Relaxed structures: MnAlGe

A uniaxial stress strained MnAlGe along [100]. Positive strain is tensile. The atoms and the rest of the lattice relaxed, so that the only stress is the imposed one.

MnAlGe (P4/nmm), spin-polarized, relaxed in HSE06 (our DFT code) (doubtful):
{"group": "P4/nmm", "origin": 2, "cell": {"a": 4.044, "c": 6.066}, "sites": [["Al", "2c", 0.25, 0.25, 0.6946], ["Ge", "2c", 0.25, 0.25, 0.2812], ["Mn", "2a", 0.25, 0.75, 0]]}

MnAlGe (P4/nmm), -1% uniaxial strain along [100], spin-polarized, relaxed in PBEsol (our DFT code):
{"group": "Pmmn", "origin": 2, "cell": {"a": 3.809, "b": 3.871, "c": 5.834}, "sites": [["Al", "2b", 0.25, 0.75, 0.2942], ["Ge", "2b", 0.25, 0.75, 0.726], ["Mn", "2a", 0.25, 0.25, 0.9994]]}

MnAlGe (P4/nmm), -1% uniaxial strain along [100], spin-polarized, relaxed in r2SCAN (VASP) (doubtful):
{"group": "Pmmn", "origin": 2, "cell": {"a": 3.821, "b": 3.877, "c": 5.983}, "sites": [["Al", "2b", 0.25, 0.75, 0.2998], ["Ge", "2b", 0.25, 0.75, 0.7177], ["Mn", "2a", 0.25, 0.25, 0.9999]]}

MnAlGe (P4/nmm), -1% uniaxial strain along [100], spin-polarized, relaxed in HSE06 (our DFT code) (doubtful):
{"group": "Pmmn", "origin": 2, "cell": {"a": 4.002, "b": 4.045, "c": 6.08}, "sites": [["Al", "2b", 0.25, 0.75, 0.3057], ["Ge", "2b", 0.25, 0.75, 0.7182], ["Mn", "2a", 0.25, 0.25, 0]]}

MnAlGe (P4/nmm), -0.5% uniaxial strain along [100], spin-polarized, relaxed in PBEsol (our DFT code):
{"group": "Pmmn", "origin": 2, "cell": {"a": 3.829, "b": 3.859, "c": 5.83}, "sites": [["Al", "2b", 0.25, 0.75, 0.294], ["Ge", "2b", 0.25, 0.75, 0.7261], ["Mn", "2a", 0.25, 0.25, 0.9997]]}

MnAlGe (P4/nmm), -0.5% uniaxial strain along [100], spin-polarized, relaxed in r2SCAN (VASP) (doubtful):
{"group": "Pmmn", "origin": 2, "cell": {"a": 3.84, "b": 3.868, "c": 5.979}, "sites": [["Al", "2b", 0.25, 0.75, 0.2996], ["Ge", "2b", 0.25, 0.75, 0.7178], ["Mn", "2a", 0.25, 0.25, 0.9999]]}

MnAlGe (P4/nmm), -0.5% uniaxial strain along [100], spin-polarized, relaxed in HSE06 (our DFT code) (doubtful):
{"group": "Pmmn", "origin": 2, "cell": {"a": 4.023, "b": 4.044, "c": 6.073}, "sites": [["Al", "2b", 0.25, 0.75, 0.3056], ["Ge", "2b", 0.25, 0.75, 0.7185], ["Mn", "2a", 0.25, 0.25, 0]]}

MnAlGe (P4/nmm), +0.5% uniaxial strain along [100], spin-polarized, relaxed in PBEsol (our DFT code):
{"group": "Pmmn", "origin": 2, "cell": {"a": 3.837, "b": 3.867, "c": 5.824}, "sites": [["Al", "2b", 0.25, 0.75, 0.2937], ["Ge", "2b", 0.25, 0.75, 0.7262], ["Mn", "2a", 0.25, 0.25, 0.9997]]}

MnAlGe (P4/nmm), +0.5% uniaxial strain along [100], spin-polarized, relaxed in r2SCAN (VASP) (doubtful):
{"group": "Pmmn", "origin": 2, "cell": {"a": 3.851, "b": 3.879, "c": 5.971}, "sites": [["Al", "2b", 0.25, 0.75, 0.2993], ["Ge", "2b", 0.25, 0.75, 0.7179], ["Mn", "2a", 0.25, 0.25, 0.9999]]}

MnAlGe (P4/nmm), +0.5% uniaxial strain along [100], spin-polarized, relaxed in HSE06 (our DFT code) (doubtful):
{"group": "Pmmn", "origin": 2, "cell": {"a": 4.043, "b": 4.063, "c": 6.06}, "sites": [["Al", "2b", 0.25, 0.75, 0.3053], ["Ge", "2b", 0.25, 0.75, 0.7191], ["Mn", "2a", 0.25, 0.25, 0]]}

MnAlGe (P4/nmm), +1% uniaxial strain along [100], spin-polarized, relaxed in PBEsol (our DFT code):
{"group": "Pmmn", "origin": 2, "cell": {"a": 3.826, "b": 3.886, "c": 5.82}, "sites": [["Al", "2b", 0.25, 0.75, 0.2935], ["Ge", "2b", 0.25, 0.75, 0.7264], ["Mn", "2a", 0.25, 0.25, 0.9995]]}

MnAlGe (P4/nmm), +1% uniaxial strain along [100], spin-polarized, relaxed in r2SCAN (VASP) (doubtful):
{"group": "Pmmn", "origin": 2, "cell": {"a": 3.843, "b": 3.898, "c": 5.968}, "sites": [["Al", "2b", 0.25, 0.75, 0.2991], ["Ge", "2b", 0.25, 0.75, 0.718], ["Mn", "2a", 0.25, 0.25, 0.9999]]}

MnAlGe (P4/nmm), +1% uniaxial strain along [100], spin-polarized, relaxed in HSE06 (our DFT code) (doubtful):
{"group": "Pmmn", "origin": 2, "cell": {"a": 4.043, "b": 4.083, "c": 6.053}, "sites": [["Al", "2b", 0.25, 0.75, 0.3052], ["Ge", "2b", 0.25, 0.75, 0.7194], ["Mn", "2a", 0.25, 0.25, 0]]}

MnAlGe (P4/nmm), +1% uniaxial strain along [100], other dimensions held, spin-polarized, relaxed in PBEsol (our DFT code):
{"group": "Pmmn", "origin": 2, "cell": {"a": 3.848, "b": 3.886, "c": 5.827}, "sites": [["Al", "2b", 0.25, 0.75, 0.2933], ["Ge", "2b", 0.25, 0.75, 0.7266], ["Mn", "2a", 0.25, 0.25, 0.9997]]}

MnAlGe (P4/nmm), +1% uniaxial strain along [100], other dimensions held, spin-polarized, relaxed in r2SCAN (VASP) (doubtful):
{"group": "Pmmn", "origin": 2, "cell": {"a": 3.859, "b": 3.898, "c": 5.975}, "sites": [["Al", "2b", 0.25, 0.75, 0.299], ["Ge", "2b", 0.25, 0.75, 0.7181], ["Mn", "2a", 0.25, 0.25, 0.9999]]}

MnAlGe (P4/nmm), +1% uniaxial strain along [100], other dimensions held, spin-polarized, relaxed in HSE06 (our DFT code) (doubtful):
{"group": "Pmmn", "origin": 2, "cell": {"a": 4.043, "b": 4.083, "c": 6.069}, "sites": [["Al", "2b", 0.25, 0.75, 0.3055], ["Ge", "2b", 0.25, 0.75, 0.7193], ["Mn", "2a", 0.25, 0.25, 0.9999]]}
